Crystal record: TiNiCuIn (F-43m)

This crystal was derived from HfNiCuIn (F-43m) by replacing Hf by Ti.

r2SCAN: meta-GGA DFT (our DFT code), gave the structure
HSE06: hybrid DFT (our DFT code), relaxed for itself
PBEsol: plane-wave DFT (our DFT code), relaxed for itself

Computing times, on virtual CPUs of a shared AMD EPYC server
Method | k-points | One run
r2SCAN (our DFT code) | 10×10×10 | 32 s on 1 CPU
r2SCAN (VASP) | 10×10×10 | not given
PBEsol (our DFT code) | 10×10×10 | 24 s on 1 CPU
SCAN+rVV10 (VASP) | 10×10×10 | not given
rSCAN (GPAW) | 10×10×10 | not given
HSEsol (our DFT code) | 8×8×8 | 62 s on 2 CPUs
HSE06 (our DFT code) | 8×8×8 | 70 s on 2 CPUs
RPA@r2SCAN (VASP) | n/a | not given
One run is the wall time to compute the 4-atom cell from scratch, at fixed geometry with those k-points, plus any analysis of its bands, orbitals and charges, which differs between methods. The RPA's time for a cell covers about twenty starts of its program, on the primitive cell and several k-meshes, which count as one run.

The properties listed below are for a state with no moment on Ni. HSE06 tends to make a metal's bands too wide and its moments too large, so a GGA is often nearer to measurement. The density of states is a broadened average over interpolated bands, and can be 20% or more from the value at the Fermi level itself.

data_TiNiCuIn
_symmetry_space_group_name_H-M 'F-43m'
_symmetry_Int_Tables_number 216
_cell_length_a 6.126
_cell_length_b 6.126
_cell_length_c 6.126
_cell_angle_alpha 90
_cell_angle_beta 90
_cell_angle_gamma 90
loop_
_atom_site_label
_atom_site_fract_x
_atom_site_fract_y
_atom_site_fract_z
Ni1 0.25 0.25 0.25
Cu1 0.25 0.25 0.75
In1 0 0 0.5
Ti1 0 0 0

Property | r2SCAN | HSE06 | PBEsol
Formation energy (eV/atom) | −0.284 | −0.291 | −0.284
Volume per atom (Å³) | 14.37 | 14.42 | 14.15
Bulk modulus (GPa) | n/a | 145 | 152
Density of states at E_F (states/eV per atom) | 0.48 | 0.33 | 0.51
Shear modulus (GPa) | n/a | 54 | 50
Debye temperature from elasticity (K) | n/a | 353 | 339

It has no band gap in r2SCAN, and the states at the Fermi level are mainly Ti d and Ni d. It has none in HSEsol or HSE06 either.

At 0 K, r2SCAN finds no imaginary vibration at the zone centre. The RPA's numerical error is about 5 meV per atom in a crystal with a clear gap and 15 in one without, or at times three times that, so it doesn't resolve smaller differences. Its formation energies count from magnetic elements whose own energies can be 0.1 to 0.2 eV per atom off. In RPA@r2SCAN (VASP), at the r2SCAN geometry, this crystal's formation energy from the elements is −0.297 eV/atom.